Relaxed structures: AgLiTaNbO6

A uniaxial stress strained AgLiTaNbO6 along [0001]. Positive strain is tensile. Indices refer to the conventional cell of the ordered crystal (R3). The atoms and the rest of the lattice relaxed, so that the only stress is the imposed one.

AgLiTaNbO6 (R3), -2% uniaxial strain along [0001], relaxed in PBE (VASP):
{"group": "R3", "cell": {"a": 5.46, "c": 13.779}, "sites": [["Ag", "3a", 0, 0, 0.7454], ["Li", "3a", 0, 0, 0.2903], ["Nb", "3a", 0, 0, 0.5031], ["O", "9b", 0.0684, 0.7346, 0.5698], ["O", "9b", 0.1018, 0.3435, 0.0662], ["Ta", "3a", 0, 0, 0.9967]]}

AgLiTaNbO6 (R3), -1% uniaxial strain along [0001], relaxed in PBE (VASP):
{"group": "R3", "cell": {"a": 5.445, "c": 13.92}, "sites": [["Ag", "3a", 0, 0, 0.2541], ["Li", "3a", 0, 0, 0.7083], ["Nb", "3a", 0, 0, 0.497], ["O", "9b", 0.0002, 0.5986, 0.7637], ["O", "9b", 0.0101, 0.4356, 0.2675], ["Ta", "3a", 0, 0, 0.0035]]}

AgLiTaNbO6 (R3), +1% uniaxial strain along [0001], relaxed in PBE (VASP):
{"group": "R3", "cell": {"a": 5.417, "c": 14.201}, "sites": [["Ag", "3a", 0, 0, 0.2529], ["Li", "3a", 0, 0, 0.7056], ["Nb", "3a", 0, 0, 0.4969], ["O", "9b", 0.0101, 0.4363, 0.2683], ["O", "9b", 0.0684, 0.7348, 0.0975], ["Ta", "3a", 0, 0, 0.0037]]}

AgLiTaNbO6 (R3), +2% uniaxial strain along [0001], relaxed in PBE (VASP):
{"group": "R3", "cell": {"a": 5.404, "c": 14.342}, "sites": [["Ag", "3a", 0, 0, 0.7478], ["Li", "3a", 0, 0, 0.2957], ["Nb", "3a", 0, 0, 0.5032], ["O", "9b", 0.0005, 0.5985, 0.2356], ["O", "9b", 0.1032, 0.3434, 0.0646], ["Ta", "3a", 0, 0, 0.9962]]}

AgLiTaNbO6 (R3), +2% uniaxial strain along [0001], other dimensions held, relaxed in PBE (VASP):
{"group": "R3", "cell": {"a": 5.43, "c": 14.342}, "sites": [["Ag", "3a", 0, 0, 0.2523], ["Li", "3a", 0, 0, 0.7031], ["Nb", "3a", 0, 0, 0.4967], ["O", "9b", 0.0098, 0.4374, 0.269], ["O", "9b", 0.0732, 0.7394, 0.0979], ["Ta", "3a", 0, 0, 0.0035]]}
